Relaxed structures: Zn3SSeTe

Films of Zn3SSeTe with (11-20) faces were cut to different thicknesses. Each has the bulk's composition, and bare surfaces. Indices refer to the conventional cell of the ordered crystal (P3m1). The in-plane lattice was held at the bulk's, and all atoms relaxed.

The (11-20) surface of Zn3SSeTe (P3m1), 4.0 Å film, relaxed in PBEsol (GPAW):
12
Lattice="9.8533 0 0 0 6.9654 0 0 0 15.0139" pbc="T T F"
Te 7.52 3.616 6.07
Se 4.187 6.059 6.327
S 0.982 1.302 6.566
Zn 9.822 3.247 7.165
Zn 6.389 5.649 7.182
Zn 3.123 1.024 7.258
Zn 6.389 2.166 7.832
Zn 3.123 4.506 7.756
Zn 9.822 6.729 7.849
S 0.982 4.785 8.448
Se 4.187 2.577 8.687
Te 7.52 0.133 8.944

The (11-20) surface of Zn3SSeTe (P3m1), 6.0 Å film, relaxed in PBEsol (GPAW):
18
Lattice="9.8533 0 0 0 6.9654 0 0 0 17.0279" pbc="T T F"
Te 7.46 3.432 6.14
Se 3.976 5.823 6.369
S 0.925 1.247 6.559
Zn 6.298 5.596 6.82
Zn 3.123 0.987 6.987
Zn 0.023 3.288 7.005
Zn 0.279 0.135 8.514
Te 7.506 0.12 8.514
Se 4.198 2.515 8.514
Zn 6.676 2.588 8.514
S 0.94 4.786 8.514
Zn 3.301 4.831 8.514
Zn 3.123 0.987 10.041
Zn 0.023 3.288 10.023
Zn 6.298 5.596 10.208
S 0.925 1.247 10.469
Se 3.976 5.823 10.658
Te 7.46 3.432 10.888

The (11-20) surface of Zn3SSeTe (P3m1), 8.1 Å film, relaxed in PBEsol (GPAW):
24
Lattice="9.8533 0 0 0 6.9654 0 0 0 19.0418" pbc="T T F"
Te 7.498 3.457 6.02
Se 3.987 5.828 6.338
S 0.894 1.23 6.614
Zn 6.292 5.536 6.877
Zn 3.077 0.931 7.09
Zn 9.826 3.256 7.126
Zn 6.566 2.493 8.248
Zn 3.281 4.761 8.396
Zn 0.236 0.059 8.481
Te 7.469 0.079 8.567
Se 4.13 2.456 8.588
S 0.938 4.74 8.592
S 0.938 1.257 10.45
Te 7.469 3.562 10.475
Se 4.13 5.939 10.454
Zn 3.281 1.278 10.646
Zn 0.236 3.542 10.56
Zn 6.566 5.976 10.794
Zn 9.826 6.739 11.916
Zn 3.077 4.414 11.952
Zn 6.292 2.053 12.164
S 0.894 4.713 12.427
Se 3.987 2.345 12.703
Te 7.498 6.94 13.022
